Rb2Sc2P2S (I4/mmm)

This crystal was derived from Rb2Sc2Bi2Se (I4/mmm) by replacing Se by S, then replacing Bi by P.

How was it computed?
Structure relaxed by r2SCAN in the program VASP. Also run on that structure: the hybrid HSE06 (VASP). Relaxed separately: PBEsol (GPAW) and the machine-learned potential PET-MAD-S 1.6.

Computing times, on virtual CPUs of a shared Intel Xeon server
Method | k-points | One run
r2SCAN (VASP) | 7×7×7 | not given
r2SCAN (GPAW) | 7×7×7 | 22 min on 4 CPUs
PBEsol (GPAW) | 7×7×7 | 6.2 min on 4 CPUs
LAK (VASP) | 7×7×7 | not given
OFR2 (VASP) | 7×7×7 | not given
HSE06 (VASP) | 6×6×6 | not given
PET-MAD-S 1.6 | n/a | under 1 s on 1 CPU
One run is the wall time to compute the 7-atom cell from scratch, at fixed geometry with those k-points, plus any analysis of its bands, orbitals and charges, which differs between methods. HSE06 (VASP) takes its exact exchange from every second k-point along each axis.

A machine-learned potential finds that this structure, once disturbed, distorts and gains at least 106 meV per atom. The formation energy's elemental references include orthorhombic P and the S8 molecule. HSE06 tends to make a metal's bands too wide and its moments too large, so a GGA is often nearer to measurement. The density of states is a broadened average over interpolated bands, and can be 20% or more from the value at the Fermi level itself.

Where are the atoms?
The crystal is tetragonal (I4/mmm). Its primitive cell in fractional coordinates:
a, b, c = 4.782, 4.782, 9.21 Å; α, β, γ = 105.05°, 74.95°, 90°
Sc 0.5 0 0
Sc 0 0.5 0
S 0 0 0
Rb 0.1865 0.8135 0.627
Rb 0.8135 0.1865 0.373
P 0.403 0.597 0.1939
P 0.597 0.403 0.8061

What is known of its stability?
At 0 K, PET-MAD-S 1.6 finds it unstable, with imaginary vibration at the zone centre (down to 30i cm⁻¹).

What does the calculation predict?
Property | Method and value
Formation energy (eV/atom) | r2SCAN gives −1.162, PBEsol gives −1.017, PET-MAD-S 1.6 gives −1.168
Volume per atom (Å³) | r2SCAN gives 27.99, PBEsol gives 27.07, PET-MAD-S 1.6 gives 28.31
Bulk modulus (GPa) | PET-MAD-S 1.6 gives 32
Density of states at E_F (states/eV per atom) | r2SCAN gives 0.27, HSE06 gives 0.16, PBEsol gives 0.34

It has no band gap in r2SCAN, and the states at the Fermi level are mainly P p and Sc d. It has none in HSE06 either.